Relaxed structures: NaH2AlCO5

One point defect at a time was put into NaH2AlCO5: C vacancy; F interstitial. The perfect cell has 40 atoms. Its lattice was held, and the atoms relaxed.

NaH2AlCO5 (Imma), relaxed in LDA (GPAW):
{"group": "Imma", "cell": {"a": 5.536, "b": 6.613, "c": 10.142}, "sites": [["Al", "4d", 0.25, 0.25, 0.75], ["C", "4e", 0, 0.25, 0.4968], ["H", "8h", 0, 0.0599, 0.2814], ["Na", "4a", 0, 0, 0], ["O", "4e", 0, 0.25, 0.3723], ["O", "8h", 0, 0.0653, 0.7757], ["O", "8i", 0.2026, 0.25, 0.5604]]}

A neutral C vacancy in NaH2AlCO5 (Imma), 40-atom cell, relaxed in LDA (GPAW):
39
Lattice="-2.7678 3.3066 -5.071 2.7678 -3.3066 -5.071 -5.5356 -6.6132 0" pbc="T T T"
Na -5.517 -6.572 -10.087
O -3.903 -4.948 -9.463
O -2.759 -1.662 -8.844
H -2.775 -2.925 -7.899
O -5.529 -6.179 -7.767
O -5.543 -3.717 -7.836
Al -1.373 -4.947 -7.604
Al -6.905 -4.961 -7.525
Al -4.167 -4.941 -7.528
O -2.752 -6.214 -7.359
O -2.758 -3.745 -7.307
H 0.01 -2.916 -7.253
H -5.544 -2.923 -7.212
H 0.007 -0.39 -7.177
O 0.063 -1.684 -6.328
O -1.116 -4.975 -5.682
O -4.358 -4.863 -5.624
O -6.707 -4.838 -5.62
O -5.538 -5.47 -5.089
Na -2.787 -3.271 -5.053
C 0.033 -1.655 -5.064
C -5.566 -1.633 -5.062
Na -2.748 0.026 -5.064
Na -2.781 -6.599 -5.041
C 0.006 -4.959 -5.037
O 1.138 -1.656 -4.396
O -4.429 -1.624 -4.44
O -1.105 -1.646 -4.445
H -5.51 -6.298 -2.953
H -0.002 -3.689 -2.852
H -5.53 -3.643 -2.93
O -2.77 -2.874 -2.787
O -2.76 -0.42 -2.791
Al -1.389 -1.655 -2.534
O -0.012 -2.869 -2.261
O -0.005 -0.394 -2.276
H -2.769 -3.69 -2.186
O -2.828 -4.926 -1.254
O -1.64 -1.624 -0.613

A neutral F interstitial in NaH2AlCO5 (Imma), 40-atom cell, spin-polarized, relaxed in LDA (GPAW):
41
Lattice="-2.7678 3.3066 -5.071 2.7678 -3.3066 -5.071 -5.5356 -6.6132 0" pbc="T T T"
O -3.796 -4.869 -9.563
O -2.752 -1.655 -8.855
O -5.494 -6.172 -7.923
O -5.548 -3.747 -7.92
H -2.73 -2.864 -7.929
H -2.778 -0.444 -7.932
Al -4.118 -4.918 -7.68
Al -1.361 -4.923 -7.603
O -2.748 -6.079 -7.431
O -2.744 -3.691 -7.354
H 0.041 -2.898 -7.285
H 0.046 -0.379 -7.337
O -5.397 -1.682 -6.376
O -0.106 -1.621 -6.378
O -6.654 -4.991 -5.758
O -4.392 -4.936 -5.754
O -1.108 -4.932 -5.68
Na -2.784 -6.63 -5.087
C -5.524 -4.96 -5.141
Na -8.258 -3.293 -5.088
Na -2.786 -3.31 -5.076
C -0.062 -1.688 -5.113
C -5.443 -1.617 -5.111
Na -2.721 0.002 -5.078
C 0.015 -4.961 -5.046
O -1.177 -1.714 -4.467
O 1.059 -1.743 -4.494
O -4.329 -1.592 -4.464
O -5.529 -4.954 -3.897
O -2.777 -2.88 -2.78
O -2.729 -0.425 -2.78
Al 1.379 -1.696 -2.612
Al -1.377 -1.689 -2.534
O 0.009 -0.534 -2.364
H -2.784 -6.233 -2.264
O 0.004 -2.923 -2.287
H -5.524 -6.125 -2.214
H -5.515 -3.796 -2.214
H -2.779 -3.713 -2.213
F -5.516 -4.961 -1.454
O -1.63 -1.682 -0.611
